TaVCN (Imm2)

TaVCN was built from TaMoCN (Imm2) by replacing Mo by V.

The geometry is from r2SCAN (our DFT code, 500 eV cutoff) under symmetry constraints. Values from PBEsol (our DFT code) follow a separate relaxation.

Computing times, on virtual CPUs of a shared AMD EPYC server
Method | k-points | One run
r2SCAN (our DFT code) | 14×14×14 | 77 s on 1 CPU
PBEsol (our DFT code) | 14×14×14 | 43 s on 1 CPU
r2SCAN+rVV10 (VASP) | 14×14×14 | not given
HSE06 (our DFT code) | 11×11×11 | 48 s on 4 CPUs
PBEsol+DMFT (w2dynamics) | 14×14×14 | not given
One run is the wall time to compute the 4-atom cell from scratch, at fixed geometry with those k-points, plus any analysis of its bands, orbitals and charges, which differs between methods. DMFT's k-points and times are for primitive cells, which can have fewer atoms, and one run covers its bands and all the iterations of its loop.

The formation energy's elemental references include diamond-cubic C. The plasma energy is the unscreened one, from the bands' slopes on the Fermi surface, which was sampled on a fine grid of its own, and not on the k-mesh. It is not the plasmon's energy, which is shifted by transitions between bands. Among metals that have been measured, Drude fits to optical data mostly come within 10% of such values for simple and noble metals. They are up to about 40% lower for transition metals and their compounds, and lower still for strongly correlated ones. The mean over directions is a root mean square. Spin-orbit coupling can matter with Ta: in tests on metals with 5d elements, it lowered the plasma energy by 5% typically and 17% at most. The resistivity is only the part that phonons cause in a perfect, ordered crystal, by the Boltzmann equation with harmonic phonons and no thermal expansion. In tests, half of 74 compounds measured 1.1 to 2 times r2SCAN's value, or 1.2 to 2.1 times PBEsol's, in part from their defects. A quarter measured more, carbides often several times as much, and a few about a third less than was computed. Spin-orbit coupling is left out, and can matter with Ta: in tests with Ta, W, Re, Ir and Pt, leaving it out put the resistivity 4 to 36% low. With a mean free path under about 3 nm a real metal's resistivity begins to saturate. That is left out, and may be why PBEsol puts titanium's and vanadium's about 25% high. Vanadium's is 60% high in r2SCAN, which makes its coupling too strong. The mean over directions is the inverse of the mean conductivity, and is near a polycrystal's value.

data_TaVCN
_symmetry_space_group_name_H-M 'Imm2'
_symmetry_Int_Tables_number 44
_cell_length_a 2.792
_cell_length_b 2.859
_cell_length_c 10.036
_cell_angle_alpha 90
_cell_angle_beta 90
_cell_angle_gamma 90
loop_
_atom_site_label
_atom_site_fract_x
_atom_site_fract_y
_atom_site_fract_z
C1 0 0.5 0.1702
N1 0 0 0.4125
V1 0.5 0 0.2504
Ta1 0 0 0.004

At 0 K, r2SCAN finds no imaginary vibration in a supercell of 500 atoms.

Property | r2SCAN | PBEsol
Formation energy (eV/atom) | −0.746 | −0.737
Volume per atom (Å³) | 10.01 | 9.83
Resistivity from phonons at 300 K (mean over directions), in μΩ cm | 69.6 | 40.6
Drude plasma energy (mean over directions), in eV | 3.85 | 3.94

It has no band gap in r2SCAN, and the states at the Fermi level are mainly V d and Ta d. It has none in HSE06 either. Dynamical mean-field theory (PBEsol+DMFT in w2dynamics; U = 5.8 eV and J = 0.64 eV on V d; a static U of 6 eV on N p) describes the paramagnet at 600 K. Such results depend on U and J, and some true Mott insulators stay metals. The paramagnet is a Fermi liquid. It has a mass enhancement of 1.2 and no large unscreened d moment.